Relaxed structures: Si2C

Films of Si2C with (100) faces were cut to different thicknesses. Each has the bulk's composition, and bare surfaces. The in-plane lattice was held at the bulk's, and all atoms relaxed.

Si2C (I-4m2), relaxed in r2SCAN+rVV10:
{"group": "I-4m2", "cell": {"a": 3.292, "c": 14.377}, "sites": [["C", "4e", 0, 0, 0.1791], ["Si", "2b", 0, 0, 0.5], ["Si", "2c", 0, 0.5, 0.25], ["Si", "4f", 0, 0.5, 0.6066]]}

The (100) surface of Si2C (I-4m2), 4.9 Å film, relaxed in r2SCAN:
18
Lattice="14.3647 0 0 0 3.3009 0 0 0 16.247" pbc="T T F"
Si 14.189 1.65 5.875
C 10.052 1.65 6.541
Si 5.403 0 6.624
C 4.603 1.65 6.591
Si 1.132 0 6.815
Si 10.81 0 6.767
C 2.464 0 8.123
Si 7.262 0 8.123
C 12.149 0 8.123
Si 3.53 1.65 8.123
Si 9.061 1.65 8.123
Si 13.21 1.65 8.123
Si 1.132 0 9.432
Si 10.81 0 9.48
Si 5.403 0 9.623
C 4.603 1.65 9.656
C 10.052 1.65 9.706
Si 14.189 1.65 10.372

The (100) surface of Si2C (I-4m2), 4.9 Å film, relaxed in PBEsol:
18
Lattice="14.6654 0 0 0 3.2426 0 0 0 16.247" pbc="T T F"
Si 14.448 1.621 5.878
C 10.258 1.621 6.541
C 4.701 1.621 6.596
Si 5.53 0 6.653
Si 11.05 0 6.776
Si 1.15 0 6.851
C 2.528 0 8.123
Si 7.427 0 8.123
C 12.407 0 8.123
Si 3.615 1.621 8.123
Si 9.261 1.621 8.123
Si 13.476 1.621 8.123
Si 1.15 0 9.396
Si 11.05 0 9.471
Si 5.53 0 9.594
C 4.701 1.621 9.651
C 10.258 1.621 9.706
Si 14.448 1.621 10.369

The (100) surface of Si2C (I-4m2), 4.9 Å film, relaxed in r2SCAN+rVV10:
18
Lattice="14.3793 0 0 0 3.2916 0 0 0 16.247" pbc="T T F"
Si 14.198 1.646 5.875
C 10.061 1.646 6.541
Si 5.411 0 6.623
C 4.607 1.646 6.591
Si 1.134 0 6.817
Si 10.824 0 6.766
C 2.468 0 8.123
Si 7.27 0 8.123
C 12.163 0 8.123
Si 3.535 1.646 8.123
Si 9.071 1.646 8.123
Si 13.224 1.646 8.123
Si 1.134 0 9.43
Si 10.824 0 9.481
Si 5.411 0 9.624
C 4.607 1.646 9.656
C 10.061 1.646 9.706
Si 14.198 1.646 10.372

The (100) surface of Si2C (I-4m2), 6.5 Å film, relaxed in r2SCAN:
24
Lattice="14.3647 0 0 0 3.3009 0 0 0 17.8705" pbc="T T F"
Si 14.276 1.65 6.149
C 10.194 1.65 6.399
Si 5.272 0 6.503
Si 10.893 0 6.724
C 4.49 1.65 6.67
Si 1.053 0 7.229
Si 7.26 0 7.624
Si 8.872 1.65 7.677
C 12.008 0 8.214
Si 3.506 1.65 8.22
Si 13.072 1.65 8.239
C 2.474 0 8.411
C 9.656 1.65 9.46
Si 5.889 0 9.632
Si 10.689 0 9.65
C 4.826 1.65 9.657
Si 1.69 0 10.194
Si 0.078 1.65 10.247
Si 8.236 1.65 10.642
Si 3.71 1.65 11.146
C 11.673 0 11.201
Si 12.455 1.65 11.367
C 3.012 0 11.471
Si 7.094 0 11.721

The (100) surface of Si2C (I-4m2), 6.5 Å film, relaxed in PBEsol:
24
Lattice="14.6654 0 0 0 3.2426 0 0 0 17.8705" pbc="T T F"
Si 14.525 1.621 6.176
C 10.422 1.621 6.389
Si 5.416 0 6.528
Si 11.151 0 6.75
C 4.605 1.621 6.678
Si 0.996 0 7.338
Si 7.426 0 7.637
Si 9.108 1.621 7.675
Si 3.572 1.621 8.206
C 12.252 0 8.251
Si 13.33 1.621 8.272
C 2.522 0 8.406
C 9.854 1.621 9.464
Si 5.997 0 9.599
C 4.92 1.621 9.619
Si 10.905 0 9.664
Si 1.775 0 10.196
Si 0.093 1.621 10.233
Si 8.329 1.621 10.533
Si 3.818 1.621 11.121
C 11.937 0 11.192
Si 12.749 1.621 11.343
C 3.089 0 11.481
Si 7.193 0 11.695

The (100) surface of Si2C (I-4m2), 6.5 Å film, relaxed in r2SCAN+rVV10:
24
Lattice="14.3793 0 0 0 3.2916 0 0 0 17.8705" pbc="T T F"
Si 14.289 1.646 6.151
C 10.207 1.646 6.397
Si 5.275 0 6.503
Si 10.911 0 6.723
C 4.49 1.646 6.671
Si 1.052 0 7.236
Si 7.267 0 7.62
Si 8.882 1.646 7.672
C 12.022 0 8.217
Si 3.508 1.646 8.224
Si 13.088 1.646 8.242
C 2.475 0 8.416
C 9.664 1.646 9.454
Si 5.898 0 9.628
Si 10.697 0 9.647
C 4.832 1.646 9.654
Si 1.693 0 10.199
Si 0.077 1.646 10.251
Si 8.242 1.646 10.635
Si 3.722 1.646 11.147
C 11.68 0 11.199
Si 12.465 1.646 11.368
C 3.017 0 11.474
Si 7.099 0 11.72

The (100) surface of Si2C (I-4m2), 8.1 Å film, relaxed in r2SCAN:
30
Lattice="14.3647 0 0 0 3.3009 0 0 0 19.494" pbc="T T F"
Si 14.295 1.65 5.825
Si 5.468 0 6.584
C 9.917 1.65 6.583
C 4.68 1.65 6.656
Si 10.616 0 6.819
Si 1.06 0 6.938
Si 13.032 1.65 7.88
Si 7.264 0 7.998
C 2.51 0 8.133
C 11.988 0 8.086
Si 3.544 1.65 8.09
Si 8.873 1.65 8.123
Si 1.537 0 9.747
Si 5.623 0 9.747
Si 10.974 0 9.747
C 4.561 1.65 9.747
C 9.896 1.65 9.747
Si 14.341 1.65 9.747
C 2.51 0 11.361
C 11.988 0 11.408
Si 3.544 1.65 11.404
Si 8.873 1.65 11.371
Si 7.264 0 11.496
Si 13.032 1.65 11.614
Si 1.06 0 12.556
Si 10.616 0 12.675
C 4.68 1.65 12.838
Si 5.468 0 12.91
C 9.917 1.65 12.911
Si 14.295 1.65 13.669

The (100) surface of Si2C (I-4m2), 8.1 Å film, relaxed in PBEsol:
30
Lattice="14.6654 0 0 0 3.2426 0 0 0 19.494" pbc="T T F"
Si 14.569 1.621 5.827
Si 5.611 0 6.643
C 10.112 1.621 6.594
C 4.797 1.621 6.68
Si 10.856 0 6.85
Si 0.991 0 7.076
Si 13.305 1.621 7.878
C 2.568 0 8.128
Si 7.416 0 8.057
C 12.249 0 8.103
Si 3.616 1.621 8.084
Si 9.099 1.621 8.142
Si 1.615 0 9.747
Si 5.697 0 9.747
Si 11.219 0 9.747
C 4.63 1.621 9.747
C 10.13 1.621 9.747
Si 14.647 1.621 9.747
C 2.568 0 11.366
Si 7.416 0 11.437
C 12.249 0 11.391
Si 3.616 1.621 11.41
Si 9.099 1.621 11.352
Si 13.305 1.621 11.616
Si 0.991 0 12.418
Si 10.856 0 12.644
C 4.797 1.621 12.814
Si 5.611 0 12.851
C 10.112 1.621 12.9
Si 14.569 1.621 13.667

The (100) surface of Si2C (I-4m2), 8.1 Å film, relaxed in r2SCAN+rVV10:
30
Lattice="14.3793 0 0 0 3.2916 0 0 0 19.494" pbc="T T F"
Si 14.305 1.646 5.825
Si 5.477 0 6.588
C 9.925 1.646 6.585
C 4.684 1.646 6.657
Si 10.63 0 6.82
Si 1.057 0 6.943
Si 13.046 1.646 7.881
Si 7.272 0 8.003
C 2.512 0 8.133
C 12.002 0 8.088
Si 3.546 1.646 8.09
Si 8.884 1.646 8.126
Si 1.541 0 9.747
Si 5.627 0 9.747
Si 10.987 0 9.747
C 4.563 1.646 9.747
C 9.909 1.646 9.747
Si 14.356 1.646 9.747
C 2.512 0 11.361
C 12.002 0 11.406
Si 3.546 1.646 11.404
Si 8.884 1.646 11.368
Si 7.272 0 11.491
Si 13.046 1.646 11.613
Si 1.057 0 12.551
Si 10.63 0 12.674
C 4.684 1.646 12.837
Si 5.477 0 12.906
C 9.925 1.646 12.909
Si 14.305 1.646 13.669

The (100) surface of Si2C (I-4m2), 9.7 Å film, relaxed in r2SCAN:
36
Lattice="14.3647 0 0 0 3.3009 0 0 0 21.1175" pbc="T T F"
Si 14.308 1.65 5.878
C 10.044 1.65 6.511
Si 5.334 0 6.572
C 4.541 1.65 6.693
Si 10.739 0 6.791
Si 0.978 0 7.081
Si 7.274 0 7.769
Si 13.101 1.65 7.948
Si 8.896 1.65 7.962
C 12.034 0 8.137
Si 3.439 1.65 8.16
C 2.424 0 8.283
Si 5.636 0 9.539
C 9.863 1.65 9.637
Si 10.92 0 9.696
C 4.605 1.65 9.707
Si 14.36 1.65 9.884
Si 1.56 0 9.978
Si 8.742 1.65 11.139
Si 7.178 0 11.233
C 11.788 0 11.411
Si 3.737 1.65 11.421
C 2.681 0 11.481
Si 12.818 1.65 11.578
C 9.606 1.65 12.834
Si 10.621 0 12.957
C 4.852 1.65 12.981
Si 1.714 0 13.156
Si 5.918 0 13.169
Si 0.092 1.65 13.348
Si 8.16 1.65 14.036
Si 3.557 1.65 14.327
C 11.723 0 14.424
Si 12.516 1.65 14.546
C 2.862 0 14.607
Si 7.125 0 15.24

The (100) surface of Si2C (I-4m2), 9.7 Å film, relaxed in PBEsol:
36
Lattice="14.6654 0 0 0 3.2426 0 0 0 21.1175" pbc="T T F"
Si 14.621 1.621 5.884
C 10.238 1.621 6.509
Si 5.462 0 6.631
C 4.643 1.621 6.74
Si 10.968 0 6.814
Si 0.938 0 7.213
Si 7.424 0 7.814
Si 13.373 1.621 7.935
Si 9.102 1.621 7.966
C 12.294 0 8.139
Si 3.509 1.621 8.19
C 2.475 0 8.317
Si 5.738 0 9.552
C 10.081 1.621 9.622
Si 11.156 0 9.682
C 4.697 1.621 9.728
Si 14.654 1.621 9.879
Si 1.614 0 10.008
Si 8.947 1.621 11.109
Si 7.321 0 11.238
C 12.03 0 11.389
Si 3.823 1.621 11.435
C 2.748 0 11.496
Si 13.071 1.621 11.566
C 9.808 1.621 12.8
Si 10.842 0 12.928
C 4.961 1.621 12.979
Si 1.769 0 13.151
Si 6.041 0 13.182
Si 0.091 1.621 13.304
Si 8.271 1.621 13.905
Si 3.635 1.621 14.303
C 11.976 0 14.378
Si 12.795 1.621 14.486
C 2.905 0 14.609
Si 7.288 0 15.234

The (100) surface of Si2C (I-4m2), 9.7 Å film, relaxed in r2SCAN+rVV10:
36
Lattice="14.3793 0 0 0 3.2916 0 0 0 21.1175" pbc="T T F"
Si 14.32 1.646 5.878
C 10.054 1.646 6.512
Si 5.34 0 6.574
C 4.543 1.646 6.695
Si 10.754 0 6.792
Si 0.977 0 7.087
Si 7.282 0 7.772
Si 8.905 1.646 7.964
Si 13.116 1.646 7.951
C 12.048 0 8.14
Si 3.441 1.646 8.163
C 2.425 0 8.287
Si 5.641 0 9.539
C 9.875 1.646 9.636
Si 10.932 0 9.697
C 4.609 1.646 9.707
Si 14.375 1.646 9.887
Si 1.563 0 9.982
Si 8.753 1.646 11.136
Si 7.185 0 11.23
C 11.799 0 11.41
Si 3.742 1.646 11.421
C 2.685 0 11.482
Si 12.831 1.646 11.578
C 9.615 1.646 12.83
Si 10.631 0 12.955
C 4.858 1.646 12.978
Si 1.716 0 13.154
Si 5.926 0 13.167
Si 0.092 1.646 13.345
Si 8.166 1.646 14.03
Si 3.565 1.646 14.326
C 11.733 0 14.422
Si 12.529 1.646 14.544
C 2.864 0 14.605
Si 7.13 0 15.239
